Crystal record: U2NBiSe2 (P-4m2)

This crystal was modelled from U2NBiTe2 (P-4m2; itself made from UBiTe by substitution) by replacing Te by Se.

PBEsol: plane-wave DFT (our DFT code), gave the structure
PBEsol+SOC: plane-wave DFT (VASP), at the PBEsol geometry

Computing times, on virtual CPUs of a shared AMD EPYC server
Method | k-points | One run
PBEsol (our DFT code) | 9×9×4 | 2.1 min on 1 CPU
PBEsol+SOC (VASP) | 9×9×4 | not given
r2SCAN (VASP) | 9×9×4 | not given
One run is the wall time to compute the 6-atom cell from scratch, at fixed geometry with those k-points, plus any analysis of its bands, orbitals and charges, which differs between methods.

A machine-learned potential finds that this structure, once disturbed, distorts and gains at least 338 meV per atom. In compounds of U, Np and Pu the orbital moment opposes the spin and is usually the larger, so a spin moment doesn't compare with a measured moment. Several 5f metals to which DFT gives moments, such as δ-Pu and UAl2, really have no magnetic order. Spin-orbit coupling is strong in a 5f shell, and a method leaves it out unless its name or settings say otherwise. Spin-orbit coupling splits 5f bands by about 1 eV, so the gaps, masses and densities of states of a method without it are rough. PBEsol: Without a Hubbard U, the 5f levels lie too near the Fermi level, and PBEsol's volumes for magnetic 5f compounds are typically 4 to 5% below the measured ones. PBEsol+SOC: Without a Hubbard U, the 5f levels lie too near the Fermi level. The density of states is a broadened average over interpolated bands, and can be 20% or more from the value at the Fermi level itself. Bulk U2NBiSe2 was computed with parallel spins. At its relaxed geometry under PBEsol, the lower of two antiparallel starts ends about 80 meV per magnetic atom higher, and no other order was tried.

Formation energy (eV/atom): PBEsol gives −0.284
Spin moment per atom (μB): PBEsol gives 0.81, PBEsol+SOC gives 0.63
Volume per atom (Å³): PBEsol gives 20.74
Density of states at E_F (states/eV per atom): PBEsol gives 1.95, PBEsol+SOC gives 1.61

It has no band gap in PBEsol, and the states at the Fermi level are mainly U f. r2SCAN in the program VASP disagrees on the formation energy, giving −0.715 eV/atom. rVV10 in our DFT code disagrees on the volume per atom, giving 23.17 Å³. The hybrid HSE06 in the program VASP has no result, as it failed a test of convergence.

At 0 K, the machine-learned potential SevenNet-0 finds it unstable, with imaginary vibration at the zone centre (down to 201i cm⁻¹).

The crystal is tetragonal (P-4m2). Its primitive cell in POSCAR format:
U2NBiSe2
1.0
3.8537 0 0
0 3.8537 0
0 0 8.3777
N Se Bi U
1 2 1 2
Direct
0 0 0
0 0.5 0.3651
0.5 0 0.6349
0.5 0.5 0
0.5 0 0.2851
0 0.5 0.7149